Relaxed structures: ZrRu

Hydrostatic pressure was applied to ZrRu. The atoms and the lattice relaxed at each pressure.

ZrRu (Pm-3m), at 2 GPa, relaxed in PBE (VASP):
{"group": "Pm-3m", "cell": {"a": 3.257}, "sites": [["Ru", "1a", 0, 0, 0], ["Zr", "1b", 0.5, 0.5, 0.5]]}

ZrRu (Pm-3m), at 4 GPa, relaxed in PBE (VASP):
{"group": "Pm-3m", "cell": {"a": 3.246}, "sites": [["Ru", "1a", 0, 0, 0], ["Zr", "1b", 0.5, 0.5, 0.5]]}

ZrRu (Pm-3m), at 6 GPa, relaxed in PBEsol (our DFT code):
{"group": "Pm-3m", "cell": {"a": 3.201}, "sites": [["Ru", "1a", 0, 0, 0], ["Zr", "1b", 0.5, 0.5, 0.5]]}

ZrRu (Pm-3m), at 6 GPa, relaxed in r2SCAN (our DFT code):
{"group": "Pm-3m", "cell": {"a": 3.228}, "sites": [["Ru", "1a", 0, 0, 0], ["Zr", "1b", 0.5, 0.5, 0.5]]}

ZrRu (Pm-3m), at 8 GPa, relaxed in PBE (VASP):
{"group": "Pm-3m", "cell": {"a": 3.225}, "sites": [["Ru", "1a", 0, 0, 0], ["Zr", "1b", 0.5, 0.5, 0.5]]}
